Tetragonal Ca2Y4AlGaO2 from first principles

Ca2Y4AlGaO2 was modelled from CaY2AlO (P4/mmm) by replacing 50% of the Al by Ga in an ordered pattern.

Structure relaxed by r2SCAN in our DFT code. Relaxed separately: the hybrid HSE06 (our DFT code), PBEsol (our DFT code) and the machine-learned potential SevenNet-0.

Computing times, on virtual CPUs of a shared AMD EPYC server
Method | k-points | One run
r2SCAN (our DFT code) | 7×7×7 | 66 s on 1 CPU
r2SCAN (VASP) | 7×7×7 | not given
PBEsol (our DFT code) | 7×7×7 | 37 s on 1 CPU
mBEEF (VASP) | 7×7×7 | not given
r2SCAN (our DFT code, second run) | 7×7×7 | 2 min on 2 CPUs
HSE06 (our DFT code) | 7×7×7 | 38 s on 8 CPUs
HISS (our DFT code) | 7×7×7 | 39 s on 8 CPUs
SevenNet-0 | n/a | under 1 s on 1 CPU
One run is the wall time to compute the 10-atom cell from scratch, at fixed geometry with those k-points, plus any analysis of its bands, orbitals and charges, which differs between methods.

HSE06 tends to make a metal's bands too wide and its moments too large, so a GGA is often nearer to measurement. The density of states is a broadened average over interpolated bands, and can be 20% or more from the value at the Fermi level itself. The k-mesh alone can make changes of about 3% in the density of states, so its trend here is hardly resolved.

data_Ca2Y4AlGaO2
_symmetry_space_group_name_H-M 'I4/mmm'
_symmetry_Int_Tables_number 139
_cell_length_a 6.691
_cell_length_b 6.691
_cell_length_c 9.383
_cell_angle_alpha 90
_cell_angle_beta 90
_cell_angle_gamma 90
loop_
_atom_site_label
_atom_site_fract_x
_atom_site_fract_y
_atom_site_fract_z
O1 0 0.5 0.25
Ga1 0 0 0
Al1 0 0 0.5
Ca1 0 0.5 0
Y1 0.25 0.25 0.25

Property | r2SCAN | HSE06 | PBEsol | SevenNet-0
Formation energy (eV/atom) | −1.518 | −1.424 | −1.445 | −1.451
Volume per atom (Å³) | 21.01 | 21.03 | 20.44 | 21.15
Bulk modulus (GPa) | 79 | 78 | 80 | 82
Density of states within 0.4 eV of E_F (states/eV per atom) | 0.41 | 0.36 | 0.41 | n/a
Shear modulus (GPa) | 58 | 58 | 58 | 38
Debye temperature from elasticity (K) | 430 | 430 | 428 | 352

It has no band gap in r2SCAN, and the states at the Fermi level are mainly Y d. It has none in HSE06 or HISS either.

At 0 K, PBEsol finds no imaginary vibration at the zone centre.